Trigonal In3GaSe3S from first principles

The starting structure is that of InSe (R3m), with 1/4 of the In replaced by Ga and 1/4 of the Se replaced by S in one ordered arrangement.

Method
The geometry is from r2SCAN+D3(BJ) (our DFT code, 500 eV cutoff) under symmetry constraints. Values from the hybrid HSE06+D3(BJ) (our DFT code) and rVV10 (our DFT code) follow a separate relaxation.

Computing times, on virtual CPUs of a shared AMD EPYC server
Method | k-points | One run
r2SCAN+D3(BJ) (our DFT code) | 7×7×7 | 2.3 min on 1 CPU
r2SCAN+D3(BJ) (VASP) | 7×7×7 | not given
rVV10 (our DFT code) | 7×7×7 | 84 s on 1 CPU
r2SCAN+D4 (VASP) | 7×7×7 | not given
mTASK (VASP) | 7×7×7 | not given
PBE0 (our DFT code) | 4×4×4 | 88 s on 2 CPUs
HSE06+D3(BJ) (our DFT code) | 4×4×4 | 91 s on 2 CPUs
One run is the wall time to compute the 8-atom cell from scratch, at fixed geometry with those k-points, plus any analysis of its bands, orbitals and charges, which differs between methods. Semilocal runs correct the energies, forces and stresses of HSE06+D3(BJ) (our DFT code) for a coarse k-mesh, and a single run's time leaves them out.

The formation energy's elemental references include the S8 molecule. HSE06+D3(BJ) (our DFT code): In tests on layered crystals, this functional made a layer's own lattice about 1% too small, and put the layers about 3% too close. The HSE06+D3(BJ) k-mesh is coarse, which can put its gap about 0.05 eV off.

Structure
data_In3GaSe3S
_symmetry_space_group_name_H-M 'R3m'
_symmetry_Int_Tables_number 160
_cell_length_a 3.914
_cell_length_b 3.914
_cell_length_c 49.715
_cell_angle_alpha 90
_cell_angle_beta 90
_cell_angle_gamma 120
loop_
_atom_site_label
_atom_site_fract_x
_atom_site_fract_y
_atom_site_fract_z
S1 0 0 0.3091
Ga1 0 0 0.5011
Se1 0 0 0.4147
Se2 0 0 0.8124
Se3 0 0 0.9135
In1 0 0 0.0547
In2 0 0 0.9987
In3 0 0 0.5536

Properties
Property | Method and value
Band gap (eV) | r2SCAN+D3(BJ) gives 0.92, HSE06+D3(BJ) gives 1.25, rVV10 gives 0.03
Formation energy (eV/atom) | r2SCAN+D3(BJ) gives −0.675, HSE06+D3(BJ) gives −0.624, rVV10 gives −0.518
Volume per atom (Å³) | r2SCAN+D3(BJ) gives 27.48, HSE06+D3(BJ) gives 26.25, rVV10 gives 28.54
Bulk modulus (GPa) | HSE06+D3(BJ) gives 35, rVV10 gives 30

In r2SCAN+D3(BJ) the gap is direct. PBE0 typically makes a semiconductor's gap 0.5 eV too wide. The hybrid PBE0 in our DFT code disagrees on the band gap, giving 1.88 eV. mTASK in the program VASP disagrees on the band gap, giving 1.77 eV.

Stability
At 0 K, r2SCAN+D3(BJ) finds no imaginary vibration at the zone centre.